Relaxed structures: Li2S

In Li2S, a fraction x of the Li atoms was replaced by Na. Every composition used one cell of 12 atoms with 8 of these sites, and the atoms and the lattice relaxed.

Li2S (Fm-3m), relaxed in LDA (SIESTA):
{"group": "Fm-3m", "cell": {"a": 5.618}, "sites": [["Li", "8c", 0.25, 0.25, 0.25], ["S", "4a", 0, 0, 0]]}

NaLi3S2 (Pn-3m), relaxed in PBEsol (VASP):
{"group": "Pn-3m", "origin": 2, "cell": {"a": 5.941}, "sites": [["Li", "6d", 0.25, 0.25, 0.75], ["Na", "2a", 0.25, 0.25, 0.25], ["S", "4b", 0, 0, 0]]}

NaLi3S2 (Pn-3m), relaxed in LDA (SIESTA):
{"group": "Pn-3m", "origin": 2, "cell": {"a": 5.889}, "sites": [["Li", "6d", 0.25, 0.25, 0.75], ["Na", "2a", 0.25, 0.25, 0.25], ["S", "4b", 0, 0, 0]]}

NaLiS (F-43m), relaxed in PBEsol (VASP):
{"group": "F-43m", "cell": {"a": 6.152}, "sites": [["Li", "4d", 0.25, 0.25, 0.75], ["Na", "4c", 0.25, 0.25, 0.25], ["S", "4a", 0, 0, 0]]}

NaLiS (F-43m), relaxed in LDA (SIESTA):
{"group": "F-43m", "cell": {"a": 6.086}, "sites": [["Li", "4d", 0.25, 0.25, 0.75], ["Na", "4c", 0.25, 0.25, 0.25], ["S", "4a", 0, 0, 0]]}

Na7LiS4 (P-43m), relaxed in LDA (SIESTA):
{"group": "P-43m", "cell": {"a": 6.333}, "sites": [["Li", "1b", 0.5, 0.5, 0.5], ["Na", "1a", 0, 0, 0], ["Na", "3c", 0, 0.5, 0.5], ["Na", "3d", 0, 0, 0.5], ["S", "4e", 0.2573, 0.2573, 0.7427]]}

Na2S (Fm-3m), relaxed in PBE (Quantum ESPRESSO):
{"group": "Fm-3m", "cell": {"a": 6.577}, "sites": [["Na", "8c", 0.25, 0.25, 0.25], ["S", "4a", 0, 0, 0]]}

Na2S (Fm-3m), relaxed in LDA (SIESTA):
{"group": "Fm-3m", "cell": {"a": 6.415}, "sites": [["Na", "8c", 0.25, 0.25, 0.25], ["S", "4a", 0, 0, 0]]}
